Relaxed structures: TaNbSe8

Films of TaNbSe8 with (100) faces were cut to different thicknesses. Each has the bulk's composition, and bare surfaces. The in-plane lattice was held at the bulk's, and all atoms relaxed.

The (100) surface of TaNbSe8 (P422), 6.0 Å film, relaxed in PBE (GPAW):
10
Lattice="5.9866 0 0 0 6.473 0 0 0 16.9872" pbc="T T F"
Se 5.507 0.032 6.456
Se 0.48 3.271 6.456
Se 1.801 0.04 7.341
Se 4.186 3.263 7.341
Ta 0 1.651 8.494
Nb 0 4.888 8.494
Se 4.186 0.04 9.646
Se 1.801 3.263 9.646
Se 0.48 0.032 10.532
Se 5.507 3.271 10.532

The (100) surface of TaNbSe8 (P422), 12.0 Å film, relaxed in PBE (GPAW):
20
Lattice="5.9866 0 0 0 6.473 0 0 0 22.9841" pbc="T T F"
Se 5.535 0.031 6.573
Se 0.452 3.271 6.573
Se 1.91 0.035 7.606
Se 4.076 3.267 7.606
Ta 0 1.651 8.606
Nb 0 4.888 8.611
Se 3.977 0.038 9.372
Se 2.01 3.264 9.372
Se 0.889 0.038 10.607
Se 5.098 3.265 10.607
Se 5.098 0.038 12.378
Se 0.889 3.265 12.378
Se 2.01 0.038 13.612
Se 3.977 3.264 13.612
Ta 0 1.651 14.378
Nb 0 4.888 14.373
Se 4.076 0.035 15.378
Se 1.91 3.267 15.378
Se 0.452 0.031 16.411
Se 5.535 3.271 16.411

The (100) surface of TaNbSe8 (P422), 18.0 Å film, relaxed in PBE (GPAW):
30
Lattice="5.9866 0 0 0 6.473 0 0 0 28.9809" pbc="T T F"
Se 5.563 0.032 6.575
Se 0.424 3.271 6.575
Se 1.919 0.035 7.629
Se 4.067 3.267 7.629
Ta 0 1.651 8.617
Nb 0 4.888 8.62
Se 3.998 0.038 9.41
Se 1.988 3.265 9.41
Se 0.94 0.037 10.589
Se 5.047 3.265 10.589
Se 5.216 0.036 12.461
Se 0.771 3.267 12.461
Se 1.984 0.036 13.686
Se 4.003 3.267 13.686
Ta 0 1.651 14.49
Nb 0 4.888 14.49
Se 4.003 0.036 15.295
Se 1.984 3.267 15.295
Se 0.771 0.036 16.52
Se 5.216 3.267 16.52
Se 5.047 0.037 18.392
Se 0.94 3.265 18.392
Se 1.988 0.038 19.571
Se 3.998 3.265 19.571
Ta 0 1.651 20.364
Nb 0 4.888 20.361
Se 4.067 0.035 21.351
Se 1.919 3.267 21.351
Se 0.424 0.032 22.406
Se 5.563 3.271 22.406
